Relaxed structures: In4P3As

In In4P3As, one In atom in 24 (site 4 of 8) was replaced by Zn, Ge or Sn. All runs used one cell of 48 atoms, in which the atoms and the lattice relaxed.

Zn substituting for In (site 4 of 8) in In4P3As (P3m1), 1 in 24, relaxed in r2SCAN:
{"group": "P31m", "cell": {"a": 7.239, "c": 27.632}, "sites": [["As", "1a", 0, 0, 0.6621], ["As", "1a", 0, 0, 0.9084], ["As", "2b", "1/3", "2/3", 0.6562], ["As", "2b", "1/3", "2/3", 0.9072], ["In", "1a", 0, 0, 0.0035], ["In", "1a", 0, 0, 0.2506], ["In", "1a", 0, 0, 0.4975], ["In", "2b", "1/3", "2/3", 0.0027], ["In", "2b", "1/3", "2/3", 0.2506], ["In", "2b", "1/3", "2/3", 0.4984], ["In", "2b", "1/3", "2/3", 0.7525], ["In", "3c", 0, 0.6662, 0.3743], ["In", "3c", 0, 0.6664, 0.1269], ["In", "3c", 0, 0.6684, 0.8704], ["In", "3c", 0, 0.6741, 0.6218], ["P", "1a", 0, 0, 0.1577], ["P", "1a", 0, 0, 0.4048], ["P", "2b", "1/3", "2/3", 0.1578], ["P", "2b", "1/3", "2/3", 0.4054], ["P", "3c", 0, 0.6661, 0.034], ["P", "3c", 0, 0.6666, 0.2815], ["P", "3c", 0, 0.6677, 0.5291], ["P", "3c", 0, 0.6828, 0.7789], ["Zn", "1a", 0, 0, 0.753]]}

Zn substituting for In (site 4 of 8) in In4P3As (P3m1), 1 in 24, relaxed in PBEsol:
{"group": "P31m", "cell": {"a": 7.203, "c": 27.496}, "sites": [["As", "1a", 0, 0, 0.0916], ["As", "1a", 0, 0, 0.3374], ["As", "2b", "1/3", "2/3", 0.0928], ["As", "2b", "1/3", "2/3", 0.3437], ["In", "1a", 0, 0, 0.5027], ["In", "1a", 0, 0, 0.7494], ["In", "1a", 0, 0, 0.9963], ["In", "2b", "1/3", "2/3", 0.2473], ["In", "2b", "1/3", "2/3", 0.5016], ["In", "2b", "1/3", "2/3", 0.7494], ["In", "2b", "1/3", "2/3", 0.9972], ["In", "3c", 0, 0.3254, 0.3783], ["In", "3c", 0, 0.3316, 0.1298], ["In", "3c", 0, 0.3336, 0.8731], ["In", "3c", 0, 0.3339, 0.6257], ["P", "1a", 0, 0, 0.5953], ["P", "1a", 0, 0, 0.8422], ["P", "2b", "1/3", "2/3", 0.5946], ["P", "2b", "1/3", "2/3", 0.8421], ["P", "3c", 0, 0.3163, 0.2214], ["P", "3c", 0, 0.3322, 0.471], ["P", "3c", 0, 0.3334, 0.7185], ["P", "3c", 0, 0.3339, 0.9659], ["Zn", "1a", 0, 0, 0.2467]]}

Ge substituting for In (site 4 of 8) in In4P3As (P3m1), 1 in 24, spin-polarized, relaxed in r2SCAN:
{"group": "P31m", "cell": {"a": 7.271, "c": 27.579}, "sites": [["As", "1a", 0, 0, 0.6596], ["As", "1a", 0, 0, 0.9086], ["As", "2b", "1/3", "2/3", 0.6551], ["As", "2b", "1/3", "2/3", 0.9068], ["Ge", "1a", 0, 0, 0.7519], ["In", "1a", 0, 0, 0.0043], ["In", "1a", 0, 0, 0.2507], ["In", "1a", 0, 0, 0.4975], ["In", "2b", "1/3", "2/3", 0.003], ["In", "2b", "1/3", "2/3", 0.2508], ["In", "2b", "1/3", "2/3", 0.4984], ["In", "2b", "1/3", "2/3", 0.7504], ["In", "3c", 0, 0.6662, 0.3744], ["In", "3c", 0, 0.6663, 0.127], ["In", "3c", 0, 0.6691, 0.8731], ["In", "3c", 0, 0.6691, 0.6217], ["P", "1a", 0, 0, 0.1575], ["P", "1a", 0, 0, 0.4047], ["P", "2b", "1/3", "2/3", 0.1577], ["P", "2b", "1/3", "2/3", 0.4053], ["P", "3c", 0, 0.6658, 0.0338], ["P", "3c", 0, 0.6666, 0.2814], ["P", "3c", 0, 0.668, 0.5289], ["P", "3c", 0, 0.678, 0.7798]]}

Ge substituting for In (site 4 of 8) in In4P3As (P3m1), 1 in 24, spin-polarized, relaxed in PBEsol:
{"group": "P31m", "cell": {"a": 7.237, "c": 27.444}, "sites": [["As", "1a", 0, 0, 0.6597], ["As", "1a", 0, 0, 0.9088], ["As", "2b", "1/3", "2/3", 0.6551], ["As", "2b", "1/3", "2/3", 0.9068], ["Ge", "1a", 0, 0, 0.7521], ["In", "1a", 0, 0, 0.0045], ["In", "1a", 0, 0, 0.2507], ["In", "1a", 0, 0, 0.4973], ["In", "2b", "1/3", "2/3", 0.0031], ["In", "2b", "1/3", "2/3", 0.2508], ["In", "2b", "1/3", "2/3", 0.4984], ["In", "2b", "1/3", "2/3", 0.7505], ["In", "3c", 0, 0.6661, 0.3744], ["In", "3c", 0, 0.6662, 0.1271], ["In", "3c", 0, 0.6692, 0.873], ["In", "3c", 0, 0.6693, 0.6216], ["P", "1a", 0, 0, 0.1575], ["P", "1a", 0, 0, 0.4046], ["P", "2b", "1/3", "2/3", 0.1577], ["P", "2b", "1/3", "2/3", 0.4053], ["P", "3c", 0, 0.6657, 0.0339], ["P", "3c", 0, 0.6666, 0.2814], ["P", "3c", 0, 0.6681, 0.5287], ["P", "3c", 0, 0.6782, 0.7798]]}

Sn substituting for In (site 4 of 8) in In4P3As (P3m1), 1 in 24, spin-polarized, relaxed in r2SCAN:
{"group": "P31m", "cell": {"a": 7.302, "c": 27.62}, "sites": [["As", "1a", 0, 0, 0.654], ["As", "1a", 0, 0, 0.9084], ["As", "2b", "1/3", "2/3", 0.6546], ["As", "2b", "1/3", "2/3", 0.9091], ["In", "1a", 0, 0, 0.0046], ["In", "1a", 0, 0, 0.251], ["In", "1a", 0, 0, 0.4969], ["In", "2b", "1/3", "2/3", 0.0052], ["In", "2b", "1/3", "2/3", 0.2509], ["In", "2b", "1/3", "2/3", 0.4967], ["In", "2b", "1/3", "2/3", 0.7501], ["In", "3c", 0, 0.665, 0.6197], ["In", "3c", 0, 0.6655, 0.8752], ["In", "3c", 0, 0.6667, 0.3738], ["In", "3c", 0, 0.6668, 0.128], ["P", "1a", 0, 0, 0.1579], ["P", "1a", 0, 0, 0.4041], ["P", "2b", "1/3", "2/3", 0.1579], ["P", "2b", "1/3", "2/3", 0.404], ["P", "3c", 0, 0.6609, 0.7819], ["P", "3c", 0, 0.6665, 0.5272], ["P", "3c", 0, 0.6667, 0.2809], ["P", "3c", 0, 0.667, 0.0347], ["Sn", "1a", 0, 0, 0.7516]]}

Sn substituting for In (site 4 of 8) in In4P3As (P3m1), 1 in 24, spin-polarized, relaxed in PBEsol:
{"group": "P31m", "cell": {"a": 7.27, "c": 27.456}, "sites": [["As", "1a", 0, 0, 0.0911], ["As", "1a", 0, 0, 0.3461], ["As", "2b", "1/3", "2/3", 0.0909], ["As", "2b", "1/3", "2/3", 0.3456], ["In", "1a", 0, 0, 0.5033], ["In", "1a", 0, 0, 0.749], ["In", "1a", 0, 0, 0.9946], ["In", "2b", "1/3", "2/3", 0.2499], ["In", "2b", "1/3", "2/3", 0.5033], ["In", "2b", "1/3", "2/3", 0.749], ["In", "2b", "1/3", "2/3", 0.9945], ["In", "3c", 0, 0.3333, 0.8718], ["In", "3c", 0, 0.3333, 0.6261], ["In", "3c", 0, 0.3337, 0.1247], ["In", "3c", 0, 0.3354, 0.3805], ["P", "1a", 0, 0, 0.5961], ["P", "1a", 0, 0, 0.8421], ["P", "2b", "1/3", "2/3", 0.5961], ["P", "2b", "1/3", "2/3", 0.8421], ["P", "3c", 0, 0.3332, 0.4731], ["P", "3c", 0, 0.3333, 0.9652], ["P", "3c", 0, 0.3333, 0.7191], ["P", "3c", 0, 0.337, 0.2182], ["Sn", "1a", 0, 0, 0.2487]]}
